Na2Sn3GeTe6 (C2/m)

This crystal was built from Ag2Sn3GeTe6 (C2/m) by replacing Ag by Na.

How was it computed?
The geometry is from r2SCAN (VASP, 520 eV cutoff) under symmetry constraints. Values from PBEsol (GPAW) and the machine-learned potential PET-OMAD-S follow a separate relaxation.

Computing times, on virtual CPUs of a shared Intel Xeon server
Method | k-points | One run
r2SCAN (VASP) | 8×4×8 | not given
r2SCAN (GPAW) | 8×4×8 | 18 min on 8 CPUs
PBEsol (GPAW) | 8×4×8 | 6.2 min on 8 CPUs
PET-OMAD-S | n/a | under 1 s on 1 CPU
One run is the wall time to compute the 12-atom cell from scratch, at fixed geometry with those k-points, plus any analysis of its bands, orbitals and charges, which differs between methods.

The density of states is a broadened average over interpolated bands, and can be 20% or more from the value at the Fermi level itself.

What does the calculation predict?
Formation energy (eV/atom): r2SCAN gives −0.420, PBEsol gives −0.370, PET-OMAD-S gives −0.375
Volume per atom (Å³): r2SCAN gives 30.08, PBEsol gives 29.00, PET-OMAD-S gives 29.03
Bulk modulus (GPa): PET-OMAD-S gives 36
Density of states within 0.4 eV of E_F (states/eV per atom): r2SCAN gives 0.37, PBEsol gives 0.38

It has no band gap in r2SCAN, and the states at the Fermi level are mainly Te p and Sn s.

What is known of its stability?
At 0 K, PET-OMAD-S finds it unstable, with imaginary vibration at the zone centre (down to 37i cm⁻¹).

Where are the atoms?
The crystal is monoclinic, C2/m (No. 12), with a = 19.241 Å, b = 4.317 Å, c = 8.966 Å, β = 104.2°. Its sites are Ge 2c (0, 0, 1/2); Na 4i (0.3328, 0, 0.158); Sn 2a (0, 0, 0), 4i (0.3329, 0, 0.661); Te 4i (0.1624, 0, 0.581), 4i (0.1664, 0, 0.100), 4i (0.5025, 0, 0.262).